V4NbGe4 (I4/m)

V4NbGe4 was derived from Ta4MoC4 (I4/m) by replacing Ta by V, then replacing Mo by Nb, then replacing C by Ge.

The geometry is from r2SCAN (our DFT code, 500 eV cutoff) under symmetry constraints. Values from the hybrid HSE06 (our DFT code), PBEsol (our DFT code) and the machine-learned potential PET-OMat-S follow a separate relaxation.

Computing times, on virtual CPUs of a shared AMD EPYC server
Method | k-points | One run
r2SCAN (our DFT code) | 8×8×8 | 61 s on 1 CPU
r2SCAN (GPAW) | 8×8×8 | not given
PBEsol (our DFT code) | 8×8×8 | 43 s on 1 CPU
rMGGAC (VASP) | 8×8×8 | not given
r2SCAN+SOC (our DFT code) | 8×8×8 | 77 s on 2 CPUs
HSE06 (our DFT code) | 8×8×8 | 45 s on 12 CPUs
PET-OMat-S | n/a | under 1 s on 1 CPU
One run is the wall time to compute the 9-atom cell from scratch, at fixed geometry with those k-points, plus any analysis of its bands, orbitals and charges, which differs between methods.

An atom moved by 0.8 Å as the cell relaxed, so its bonds may not be those that it was built with. A machine-learned potential finds that this structure, once disturbed, distorts and gains at least 124 meV per atom. HSE06 tends to make a metal's bands too wide and its moments too large, so a GGA is often nearer to measurement. The density of states is a broadened average over interpolated bands, and can be 20% or more from the value at the Fermi level itself.

The crystal is tetragonal (I4/m). Its primitive cell in extended XYZ format, in Å:
9
Lattice="-3.744 3.744 2.4532 3.744 -3.744 2.4532 3.744 3.744 -2.4532" pbc="T T T"
Ge 4.916 0.47 0
Ge -1.172 3.274 2.453
Ge 0.47 2.572 0
Ge 3.274 1.172 2.453
Nb 0 0 0
V 2.899 2.181 0
V 0.845 1.563 2.453
V 2.181 4.589 0
V 1.563 -0.845 2.453

Property | r2SCAN | HSE06 | PBEsol | PET-OMat-S
Formation energy (eV/atom) | 0.059 | −0.001 | 0.008 | 0.032
Volume per atom (Å³) | 15.28 | 15.09 | 14.97 | 15.63
Density of states at E_F (states/eV per atom) | 0.72 | 0.48 | 0.87 | n/a
Highest phonon at Γ (cm⁻¹) | 288 | 304 | 285 | 278

It has no band gap in r2SCAN, and the states at the Fermi level are mainly V d. It has none in HSE06 either.

At 0 K, r2SCAN finds it unstable, with imaginary vibration at the zone centre (down to 103i cm⁻¹). In r2SCAN it is unstable against its elements.